Relaxed structures: ZnIn2S4

In a sheet of strained ZnIn2S4, one Zn atom in 4 was replaced by Al, Cu or Bi. All runs used one cell of 28 atoms, in which the atoms relaxed at a fixed lattice.

A sheet of ZnIn2S4, under +1.2% of biaxial strain in its plane, relaxed in PBE+D3(BJ) (GPAW):
28
Lattice="7.9242 0 0 -3.9621 6.8626 0 0 0 22.3951" pbc="T T F"
S 0 0 6.626
S 3.962 0 6.626
S -1.981 3.431 6.626
S 1.981 3.431 6.626
Zn 0 2.288 6.949
Zn 3.962 2.288 6.949
Zn -1.981 5.719 6.949
Zn 1.981 5.719 6.949
S 0 2.288 9.634
S 3.962 2.288 9.634
S -1.981 5.719 9.634
S 1.981 5.719 9.634
In 0 0 10.814
In 3.962 0 10.814
In -1.981 3.431 10.814
In 1.981 3.431 10.814
S 1.981 1.144 12.372
S 5.943 1.144 12.372
S 0 4.575 12.372
S 3.962 4.575 12.372
In 1.981 1.144 14.79
In 5.943 1.144 14.79
In 0 4.575 14.79
In 3.962 4.575 14.79
S 0 0 15.88
S 3.962 0 15.88
S -1.981 3.431 15.88
S 1.981 3.431 15.88

A sheet of ZnIn2S4, under +1.2% of biaxial strain in its plane, relaxed in r2SCAN+rVV10 (VASP):
28
Lattice="7.9242 0 0 -3.9621 6.8626 0 0 0 22.3951" pbc="T T F"
S 0 0 6.634
S 3.962 0 6.634
S -1.981 3.431 6.634
S 1.981 3.431 6.634
Zn 0 2.288 6.859
Zn 3.962 2.288 6.859
Zn -1.981 5.719 6.859
Zn 1.981 5.719 6.859
S 0 2.288 9.662
S 3.962 2.288 9.662
S -1.981 5.719 9.662
S 1.981 5.719 9.662
In 0 0 10.817
In 3.962 0 10.817
In -1.981 3.431 10.817
In 1.981 3.431 10.817
S 1.981 1.144 12.404
S 5.943 1.144 12.404
S 0 4.575 12.404
S 3.962 4.575 12.404
In 1.981 1.144 14.804
In 5.943 1.144 14.804
In 0 4.575 14.804
In 3.962 4.575 14.804
S 0 0 15.884
S 3.962 0 15.884
S -1.981 3.431 15.884
S 1.981 3.431 15.884

Al substituting for Zn in a sheet of ZnIn2S4, under +1.2% of biaxial strain in its plane, 1 in 4, relaxed in PBE+D3(BJ) (GPAW):
28
Lattice="7.9242 0 0 -3.9621 6.8626 0 0 0 22.3951" pbc="T T F"
S 3.962 0 6.488
S 0 0.06 6.637
S -1.929 3.401 6.637
S 1.929 3.401 6.637
Zn 3.962 2.228 7.076
Zn -1.93 5.749 7.076
Zn 1.93 5.749 7.076
Al 0 2.288 7.164
S 0 2.288 9.583
S 3.962 2.28 9.6
S -1.975 5.723 9.6
S 1.975 5.723 9.6
In 3.962 0 10.832
In 2.002 3.444 10.829
In 5.922 3.444 10.829
In 3.962 6.838 10.829
S 1.971 1.149 12.326
S 5.953 1.149 12.326
S 0 4.564 12.326
S 3.962 4.575 12.356
In 1.977 1.146 14.761
In 5.947 1.146 14.761
In 0 4.571 14.761
In 3.962 4.575 14.792
S 0 0.007 15.844
S 3.962 0 15.82
S -1.975 3.428 15.844
S 1.975 3.428 15.844

Cu substituting for Zn in a sheet of ZnIn2S4, under +1.2% of biaxial strain in its plane, 1 in 4, spin-polarized, relaxed in PBE+D3(BJ) (GPAW):
28
Lattice="7.9242 0 0 -3.9621 6.8626 0 0 0 22.3951" pbc="T T F"
S 3.962 0 6.578
S 0 0.036 6.652
S -1.95 3.413 6.652
S 1.95 3.413 6.652
Zn 3.962 2.285 6.973
Zn -1.979 5.72 6.973
Zn 1.979 5.72 6.973
Cu 0 2.288 7.134
S 0 2.288 9.588
S 3.962 2.282 9.62
S -1.976 5.722 9.62
S 1.976 5.722 9.62
In 0 0.003 10.797
In 3.962 0 10.823
In -1.978 3.43 10.797
In 1.978 3.43 10.797
S 3.962 4.575 12.348
S 1.977 1.146 12.358
S 5.948 1.146 12.358
S 0 4.57 12.358
In 1.984 1.142 14.782
In 5.941 1.142 14.782
In 0 4.578 14.782
In 3.962 4.575 14.77
S 3.962 0 15.876
S 1.984 3.433 15.864
S 5.941 3.433 15.864
S 3.962 6.86 15.864

Bi substituting for Zn in a sheet of ZnIn2S4, under +1.2% of biaxial strain in its plane, 1 in 4, spin-polarized, relaxed in PBE+D3(BJ) (GPAW):
28
Lattice="7.9242 0 0 -3.9621 6.8626 0 0 0 22.3951" pbc="T T F"
S 2.162 3.536 6.18
S 5.762 3.536 6.18
S 3.962 6.654 6.18
S 3.962 0 6.699
Bi 0 2.288 7.025
Zn 3.962 2.294 6.999
Zn -1.987 5.715 6.999
Zn 1.987 5.715 6.999
S 3.962 2.354 9.604
S -2.038 5.686 9.604
S 2.038 5.686 9.604
S 0 2.288 9.849
In 3.962 0 10.682
In 2.013 3.45 10.976
In 5.911 3.45 10.976
In 3.962 6.825 10.976
S 2.031 1.115 12.397
S 5.893 1.115 12.397
S 0 4.633 12.397
S 3.962 4.575 12.469
In 1.999 1.133 14.824
In 5.925 1.133 14.824
In 0 4.596 14.824
In 3.962 4.575 14.915
S 0 0.022 15.91
S 3.962 0 15.945
S -1.962 3.42 15.91
S 1.962 3.42 15.91

Bi substituting for Zn in a sheet of ZnIn2S4, under +1.2% of biaxial strain in its plane, 1 in 4, spin-polarized, relaxed in r2SCAN+rVV10 (VASP):
28
Lattice="7.9242 0 0 -3.9621 6.8626 0 0 0 22.3951" pbc="T T F"
S 2.163 3.536 6.201
S 5.762 3.536 6.201
S 3.962 6.653 6.201
S 3.962 0 6.694
Bi 0 2.288 7.034
Zn 3.962 2.289 6.975
Zn -1.982 5.718 6.975
Zn 1.982 5.718 6.975
S 3.962 2.345 9.618
S -2.031 5.69 9.618
S 2.031 5.69 9.618
S 0 2.288 9.864
In 3.962 0 10.699
In 2.015 3.451 10.974
In 5.909 3.451 10.974
In 3.962 6.824 10.974
S 2.028 1.116 12.409
S 5.896 1.116 12.409
S 0 4.63 12.409
S 3.962 4.575 12.474
In 1.999 1.133 14.823
In 5.925 1.133 14.823
In 0 4.596 14.823
In 3.962 4.575 14.907
S 0 0.02 15.885
S 3.962 0 15.922
S -1.964 3.421 15.885
S 1.964 3.421 15.885
